Ca2Li8AsP3 (Pm)

Ca2Li8AsP3 was derived from CaCu4P2 (R-3m) by replacing Cu by Li, then replacing 25% of the P by As in an ordered pattern.

The geometry is from PBEsol (GPAW, 500 eV cutoff) under symmetry constraints. Single-point runs followed with the hybrid HSE06 (VASP). Values from the machine-learned potential PET-OMat-S follow a separate relaxation.

Computing times, on virtual CPUs of a shared Intel Xeon server
Method | k-points | One run
PBEsol (GPAW) | 6×4×3 | 2.2 min on 2 CPUs
r2SCAN (VASP) | 6×4×3 | not given
LMBJ (VASP) | 6×4×3 | not given
CAM-B3LYP (VASP) | 3×2×2 | not given
HSE06 (VASP) | 3×2×2 | not given
PET-OMat-S | n/a | under 1 s on 1 CPU
One run is the wall time to compute the 14-atom cell from scratch, at fixed geometry with those k-points, plus any analysis of its bands, orbitals and charges, which differs between methods.

The formation energy's elemental references include orthorhombic P.

The crystal is monoclinic, Pm (No. 6), with a = 7.354 Å, b = 4.246 Å, c = 7.892 Å, β = 108.1°. Its sites are As 1a (0.748, 0, 0.245); P 1b (0.250, 1/2, 0.248), 1a (0.250, 0, 0.751), 1b (0.752, 1/2, 0.753); Ca 1a (0.006, 0, 0.998), 1b (0.493, 1/2, 0.998); Li 1a (0.861, 0, 0.593), 1b (0.366, 1/2, 0.589), 1a (0.138, 0, 0.413), 1b (0.637, 1/2, 0.412), 1b (0.073, 1/2, 0.720), 1a (0.579, 0, 0.738), 1b (0.927, 1/2, 0.265), 1a (0.421, 0, 0.276).

Property | Method and value
Band gap (eV) | PBEsol gives 0.92, HSE06 gives 1.68
Formation energy (eV/atom) | PBEsol gives −0.843, PET-OMat-S gives −0.856
Volume per atom (Å³) | PBEsol gives 16.73, PET-OMat-S gives 16.96
Bulk modulus (GPa) | PET-OMat-S gives 43

In PBEsol the gap is nearly direct in this ordered cell; the valence edge is mainly P p and As p; the conduction edge is mainly Li p and Ca d. CAM-B3LYP typically makes a semiconductor's gap 2.5 eV too wide. The hybrid CAM-B3LYP in the program VASP disagrees on the band gap, giving 4.41 eV.

At 0 K, PET-OMat-S finds no imaginary vibration in a supercell of 28 atoms.